Relaxed structures: CO2

Hydrostatic pressure was applied to CO2. The atoms and the lattice relaxed at each pressure.

CO2 (Pa-3), at 2 GPa, relaxed in LDA (SIESTA):
{"group": "Pa-3", "cell": {"a": 5.086}, "sites": [["C", "4a", 0, 0, 0], ["O", "8c", 0.1341, 0.1341, 0.1341]]}

CO2 (Pa-3), at 4 GPa, relaxed in LDA (SIESTA):
{"group": "Pa-3", "cell": {"a": 5.001}, "sites": [["C", "4a", 0, 0, 0], ["O", "8c", 0.1362, 0.1362, 0.1362]]}

CO2 (Pa-3), at 6 GPa, relaxed in rVV10 (our DFT code):
{"group": "Pa-3", "cell": {"a": 5.098}, "sites": [["C", "4a", 0, 0, 0], ["O", "8c", 0.1323, 0.1323, 0.1323]]}

CO2 (Pa-3), at 6 GPa, relaxed in LDA (Quantum ESPRESSO):
{"group": "Pa-3", "cell": {"a": 4.959}, "sites": [["C", "4a", 0, 0, 0], ["O", "8c", 0.135, 0.135, 0.135]]}
